Trigonal Zr2HfSiO8 from first principles

This crystal was derived from Sn2GeSiO8 (R3m; itself made from SiO2 by substitution) by replacing Sn by Zr, then replacing Ge by Hf.

Structure relaxed by PBE in the program VASP. Relaxed separately: the machine-learned potential SevenNet-l3i5.

Computing times, on virtual CPUs of a shared server
Method | k-points | One run
PBE (VASP) | 5×5×5 | 6 min on 2 CPUs
SevenNet-l3i5 | n/a | under 1 s on 1 CPU
One run is the wall time to compute the 12-atom cell from scratch, at fixed geometry with those k-points, plus any analysis of its bands, orbitals and charges, which differs between methods.

A machine-learned potential finds that this structure, once disturbed, distorts and gains at least 13 meV per atom.

The crystal is trigonal, R3m (No. 160, hexagonal axes), with a = 6.061 Å, c = 30.539 Å. Its sites are O 3a (0, 0, 0.3226), 9b (0.3342, 0.1671, 0.2309), 3a (0, 0, 0.8068), 9b (0.0333, 0.5167, 0.0597); Si 3a (0, 0, 0.3763); Hf 3a (0, 0, 0.8713); Zr 3a (0, 0, 0.2579), 3a (0, 0, 0.7433). Hf has 4 O at 1.92 to 1.97 Å; Zr has 4 O at 1.94 to 1.99 Å; Si has 4 O at 1.64 to 1.66 Å.

Property | PBE | SevenNet-l3i5
Band gap (eV) | 4.43 | n/a
Formation energy (eV/atom) | −3.130 | −3.061
Volume per atom (Å³) | 26.99 | 27.23
Harmonic-mean electron mass (m_e) | 0.736 | n/a
Harmonic-mean hole mass (m_e) | 2.42 | n/a
Highest TO phonon at Γ (cm⁻¹) | n/a | 1016

In PBE the gap is direct; the valence edge is mainly O p.

At 0 K, local-orbital PBE in the program CP2K finds it unstable, with imaginary vibration at the zone centre (down to 112i cm⁻¹).